Zr4Mo5Fe3 (C2/m)

The starting structure is that of ZrMo2 (Fd-3m), with 3/8 of the Mo replaced by Fe in one ordered arrangement.

We optimised the atoms and lattice with plane-wave PBE in Quantum ESPRESSO, keeping the symmetry. For comparison we relaxed it with the machine-learned potential PET-OMat-S.

Computing times, on virtual CPUs of a shared server
Method | k-points | One run
PBE (Quantum ESPRESSO) | 7×7×4 | 7.5 min on 16 CPUs
PET-OMat-S | n/a | under 1 s on 1 CPU
One run is the wall time to compute the 12-atom cell from scratch, at fixed geometry with those k-points, plus any analysis of its bands, orbitals and charges, which differs between methods.

The density of states is a broadened average over interpolated bands, and can be 20% or more from the value at the Fermi level itself. Bulk Zr4Mo5Fe3 was computed with parallel spins. At its relaxed geometry under PBE, one antiparallel start ends about 55 meV per magnetic atom higher, and no other order was tried.

data_Zr4Mo5Fe3
_symmetry_space_group_name_H-M 'C2/m'
_symmetry_Int_Tables_number 12
_cell_length_a 9.176
_cell_length_b 5.218
_cell_length_c 8.998
_cell_angle_alpha 90
_cell_angle_beta 109.86
_cell_angle_gamma 90
loop_
_atom_site_label
_atom_site_fract_x
_atom_site_fract_y
_atom_site_fract_z
Fe1 0 0 0
Fe2 0.25 0.25 0.5
Zr1 0.0631 0 0.6831
Zr2 0.5623 0 0.191
Mo1 0.25 0.25 0
Mo2 0.2485 0 0.2558
Mo3 0 0.5 0.5

At 0 K, PET-OMat-S finds no imaginary vibration in a supercell of 48 atoms.

Property | PBE | PET-OMat-S
Formation energy (eV/atom) | −0.126 | −0.123
Spin moment per atom (μB) | 0.34 | n/a
Volume per atom (Å³) | 16.88 | 16.72
Bulk modulus (GPa) | n/a | 155
Density of states within 0.4 eV of E_F (states/eV per atom) | 0.95 | n/a

It has no band gap in PBE, and the states at the Fermi level are mainly Mo d and Fe d. The force field EAM disagrees on the bulk modulus, giving 205 GPa. Local-orbital PBE in the program CP2K has no result, as it failed a test of convergence.